Relaxed structures: Ga2Al5P7

One point defect at a time was put into Ga2Al5P7: Al vacancy (site 3 of 3); Al interstitial. The perfect cell has 28 atoms. Its lattice was held, and the atoms relaxed.

Ga2Al5P7 (Imm2), relaxed in PBEsol:
{"group": "Imm2", "cell": {"a": 3.865, "b": 27.036, "c": 5.459}, "sites": [["Al", "2b", 0, 0.5, 0], ["Al", "4d", 0, 0.0716, 0], ["Al", "4d", 0, 0.3568, 0.9997], ["Ga", "4d", 0, 0.2146, 0.9999], ["P", "2a", 0, 0, 0.2499], ["P", "4d", 0, 0.1432, 0.2497], ["P", "4d", 0, 0.2855, 0.2511], ["P", "4d", 0, 0.4284, 0.2497]]}

A neutral Al vacancy (site 3 of 3) in Ga2Al5P7 (Imm2), 28-atom cell, spin-polarized, relaxed in PBEsol:
27
Lattice="-3.8647 0 -5.4585 -3.8647 0 5.4585 1.9324 13.5178 2.7293" pbc="T T T"
Al -1.931 3.744 -2.718
P -3.902 0 -1.434
P -3.884 3.841 -1.353
P -3.87 7.713 -1.369
Al -3.917 1.878 0.003
Ga -3.873 5.784 -0.003
Al -3.867 9.663 -0.012
Al 0.002 9.774 0.011
P -1.934 1.949 1.302
P -5.793 5.743 1.39
P -1.938 5.805 1.36
P -5.78 9.655 1.384
P -1.951 9.677 1.377
P -5.796 1.714 1.475
Al -1.931 0 2.627
Al -1.935 3.855 2.717
Ga -5.789 7.702 2.738
Ga -1.941 7.734 2.727
Al -5.745 11.629 2.736
Al -1.984 11.64 2.733
P -3.818 0 4.035
P -0.002 11.569 4.032
P -3.847 3.863 4.114
P -3.86 7.775 4.119
P -3.864 11.804 4.205
Al -3.813 1.889 5.465
Ga -3.857 5.816 5.467

A neutral Al interstitial in Ga2Al5P7 (Imm2), 28-atom cell, relaxed in PBEsol:
29
Lattice="-3.8647 0 -5.4585 -3.8647 0 5.4585 1.9324 13.5178 2.7293" pbc="T T T"
Al -2.001 3.88 -2.718
Ga -1.958 7.655 -2.698
Al -1.957 11.396 -2.676
P -3.89 7.664 -1.357
P -3.892 3.854 -1.334
Al -3.891 1.889 -0.077
Ga -3.891 5.778 0.034
Al -3.886 9.571 0.028
Al -0.031 9.603 0.035
Al -3.836 13.382 0.002
Al -0.082 13.393 0.005
Ga -0.028 5.873 0.053
P -5.848 1.88 1.365
P -1.929 1.881 1.364
P -5.822 5.769 1.372
P -1.962 5.796 1.378
P -5.822 9.542 1.369
P -1.96 9.601 1.385
P -1.96 13.441 1.4
Al -3.887 1.866 2.74
Al -1.917 3.891 2.739
Ga -1.961 7.693 2.762
Al -1.96 11.51 2.758
P -3.891 3.903 4.126
P -3.893 7.721 4.101
P -3.889 11.502 4.102
P -0.029 11.479 4.102
Al -3.887 1.868 5.401
P -1.959 13.354 6.845

A neutral Al interstitial in Ga2Al5P7 (Imm2), 28-atom cell, relaxed in r2SCAN:
29
Lattice="-3.8708 0 -5.4692 -3.8708 0 5.4692 1.9354 13.541 2.7346" pbc="T T T"
Al -2.002 3.883 -2.722
Ga -1.958 7.669 -2.701
Al -1.958 11.419 -2.682
P -3.896 7.679 -1.354
P -3.898 3.853 -1.341
Al -3.899 1.89 -0.077
Ga -3.897 5.785 0.035
Ga -0.026 5.88 0.049
Al -3.893 9.588 0.031
Al -0.028 9.623 0.037
Al -3.845 13.405 0.004
Al -0.078 13.419 0.007
P -5.86 1.883 1.365
P -1.936 1.882 1.366
P -5.832 5.777 1.38
P -1.963 5.802 1.383
P -5.831 9.563 1.376
P -1.962 9.62 1.388
P -1.963 13.464 1.399
Al -3.897 1.865 2.738
Al -1.924 3.895 2.745
Ga -1.964 7.705 2.768
Al -1.963 11.53 2.765
P -3.898 3.907 4.126
P -3.898 7.741 4.115
P -3.895 11.526 4.114
P -0.027 11.501 4.112
Al -3.898 1.876 5.395
P -1.961 13.379 6.858
